Relaxed structures: Zn2Sn2P3Sb

In Zn2Sn2P3Sb, a fraction x of the Zn atoms was replaced by Mg. Every composition used one cell of 8 atoms with 2 of these sites, and the atoms and the lattice relaxed.

Zn2Sn2P3Sb (C2), relaxed in HSE06 (our DFT code):
{"group": "C2", "cell": {"a": 13.014, "b": 5.824, "c": 5.842, "beta": 116.51}, "sites": [["P", "2b", 0, 0.7903, 0.5], ["P", "4c", 0.25, 0.7711, 0.2369], ["Sb", "2a", 0, 0.2384, 0], ["Sn", "4c", 0.1286, 0.5348, 0.3914], ["Zn", "4c", 0.1349, 0.0008, 0.8622]]}

Zn2Sn2P3Sb (C2), relaxed in SG4 (VASP):
{"group": "C2", "cell": {"a": 12.915, "b": 5.764, "c": 5.78, "beta": 116.55}, "sites": [["P", "2b", 0, 0.7971, 0.5], ["P", "4c", 0.25, 0.272, 0.7684], ["Sb", "2a", 0, 0.2293, 0], ["Sn", "4c", 0.128, 0.536, 0.3902], ["Zn", "4c", 0.1364, 0.9998, 0.8608]]}

Zn2Sn2P3Sb (C2), relaxed in PBEsol+D3(BJ) (GPAW):
{"group": "C2", "cell": {"a": 12.8, "b": 5.713, "c": 5.725, "beta": 116.55}, "sites": [["P", "2b", 0, 0.7979, 0.5], ["P", "4c", 0.2499, 0.2716, 0.7697], ["Sb", "2a", 0, 0.2292, 0], ["Sn", "4c", 0.128, 0.5355, 0.3899], ["Zn", "4c", 0.136, 0.0003, 0.8615]]}

Zn2Sn2P3Sb (C2), relaxed in r2SCAN+SOC (our DFT code):
{"group": "C2", "cell": {"a": 13.0, "b": 5.81, "c": 5.82, "beta": 116.55}, "sites": [["P", "2b", 0, 0.7943, 0.5], ["P", "4c", 0.2499, 0.2706, 0.7673], ["Sb", "2a", 0, 0.2348, 0], ["Sn", "4c", 0.1285, 0.5353, 0.3914], ["Zn", "4c", 0.1351, 0.0005, 0.862]]}

Zn2Sn2P3Sb (C2), relaxed in r2SCAN0+SOC (our DFT code):
{"group": "C2", "cell": {"a": 12.944, "b": 5.792, "c": 5.807, "beta": 116.51}, "sites": [["P", "2b", 0, 0.7903, 0.5], ["P", "4c", 0.2499, 0.2706, 0.7633], ["Sb", "2a", 0, 0.2391, 0], ["Sn", "4c", 0.1287, 0.5348, 0.3917], ["Zn", "4c", 0.1346, 0.0008, 0.8626]]}

MgZnSn2P3Sb (P1), relaxed in PBEsol (our DFT code):
8
Lattice="6.5363 -2.8868 -0.0023 6.5749 2.9731 -0.0259 -2.6343 -0.0385 5.314" pbc="T T T"
Sb 6.478 -1.482 0.02
Zn 10.96 0.072 0.707
P 2.651 -1.385 1.333
Sn 7.206 0.243 2.049
P 5.205 1.705 2.555
Sn 3.28 0.21 3.237
P 7.878 -1.216 4.021
Mg -0.446 -0.034 4.572

MgZnSn2P3Sb (P1), relaxed in SG4 (VASP):
8
Lattice="6.5161 -2.8761 -0.0062 6.5566 2.9665 -0.0318 -2.6305 -0.0411 5.3094" pbc="T T T"
Sb 6.459 -1.487 0.014
Zn 10.916 0.074 0.7
P 2.636 -1.374 1.335
Sn 7.18 0.246 2.039
P 5.187 1.703 2.55
Sn 3.27 0.212 3.233
P 7.853 -1.207 4.005
Mg -0.432 -0.04 4.564

MgZnSn2P3Sb (P1), relaxed in PBEsol+D3(BJ) (GPAW):
8
Lattice="6.4614 -2.8483 -0.0022 6.502 2.9389 -0.0277 -2.6054 -0.0411 5.2588" pbc="T T T"
Sb 6.41 -1.478 0.017
Zn 10.831 0.082 0.696
P 2.616 -1.361 1.32
Sn 7.119 0.24 2.021
P 5.143 1.692 2.527
Sn 3.244 0.208 3.211
P 7.784 -1.194 3.981
Mg -0.428 -0.042 4.522

MgZnSn2P3Sb (P1), relaxed in r2SCAN+SOC (our DFT code):
8
Lattice="6.5616 -2.9121 -0.0056 6.5942 2.9851 -0.0244 -2.644 -0.0316 5.3317" pbc="T T T"
Sb 6.506 -1.472 0.017
Zn 11.011 0.062 0.705
P 2.66 -1.396 1.337
Sn 7.235 0.238 2.062
P 5.226 1.697 2.57
Sn 3.286 0.21 3.24
P 7.902 -1.244 4.024
Mg -0.47 -0.027 4.592

MgZnSn2P3Sb (P1), relaxed in r2SCAN0+SOC (our DFT code):
8
Lattice="6.5237 -2.9058 -0.0121 6.5528 2.9711 -0.0288 -2.6325 -0.0282 5.3171" pbc="T T T"
Sb 6.474 -1.447 0.007
Zn 10.953 0.059 0.691
P 2.633 -1.387 1.343
Sn 7.19 0.23 2.052
P 5.195 1.67 2.565
Sn 3.26 0.207 3.224
P 7.856 -1.25 3.988
Mg -0.479 -0.025 4.582

Mg2Sn2P3Sb (C2), relaxed in HSE06 (our DFT code):
{"group": "C2", "cell": {"a": 13.191, "b": 6.015, "c": 6.103, "beta": 116.77}, "sites": [["Mg", "4c", 0.1371, 0.9986, 0.8637], ["P", "2b", 0, 0.7713, 0.5], ["P", "4c", 0.2497, 0.774, 0.2609], ["Sb", "2a", 0, 0.2584, 0], ["Sn", "4c", 0.1282, 0.5336, 0.3905]]}

Mg2Sn2P3Sb (C2), relaxed in SG4 (VASP):
{"group": "C2", "cell": {"a": 13.113, "b": 5.97, "c": 6.102, "beta": 116.89}, "sites": [["Mg", "4c", 0.14, 0.9974, 0.863], ["P", "2b", 0, 0.7749, 0.5], ["P", "4c", 0.2492, 0.7765, 0.2612], ["Sb", "2a", 0, 0.2511, 0], ["Sn", "4c", 0.127, 0.5341, 0.3883]]}

Mg2Sn2P3Sb (C2), relaxed in r2SCAN0+SOC (our DFT code):
{"group": "C2", "cell": {"a": 13.129, "b": 5.995, "c": 6.078, "beta": 116.78}, "sites": [["Mg", "4c", 0.1366, 0.9987, 0.8643], ["P", "2b", 0, 0.7702, 0.5], ["P", "4c", 0.2498, 0.7736, 0.2616], ["Sb", "2a", 0, 0.2602, 0], ["Sn", "4c", 0.1284, 0.5334, 0.3908]]}
